Relaxed structures: MgAgSb

In MgAgSb, a fraction x of the Ag atoms was replaced by Au. Every composition used one cell of 12 atoms with 4 of these sites, and the atoms and the lattice relaxed.

Mg2AgAuSb2 (P-4m2), relaxed in PBEsol (VASP):
{"group": "P-4m2", "cell": {"a": 4.571, "c": 6.453}, "sites": [["Ag", "1d", 0, 0, 0.5], ["Au", "1b", 0.5, 0.5, 0], ["Mg", "2g", 0, 0.5, 0.7589], ["Sb", "2g", 0, 0.5, 0.2544]]}

Mg2AgAuSb2 (P-4m2), relaxed in LDA (Quantum ESPRESSO):
{"group": "P-4m2", "cell": {"a": 4.524, "c": 6.384}, "sites": [["Ag", "1d", 0, 0, 0.5], ["Au", "1b", 0.5, 0.5, 0], ["Mg", "2g", 0, 0.5, 0.7582], ["Sb", "2g", 0, 0.5, 0.2546]]}

MgAuSb (F-43m), relaxed in PBEsol (VASP):
{"group": "F-43m", "cell": {"a": 6.451}, "sites": [["Au", "4d", 0.25, 0.25, 0.75], ["Mg", "4b", 0, 0, 0.5], ["Sb", "4a", 0, 0, 0]]}

MgAuSb (F-43m), relaxed in LDA (Quantum ESPRESSO):
{"group": "F-43m", "cell": {"a": 6.394}, "sites": [["Au", "4d", 0.25, 0.25, 0.75], ["Mg", "4b", 0, 0, 0.5], ["Sb", "4a", 0, 0, 0]]}
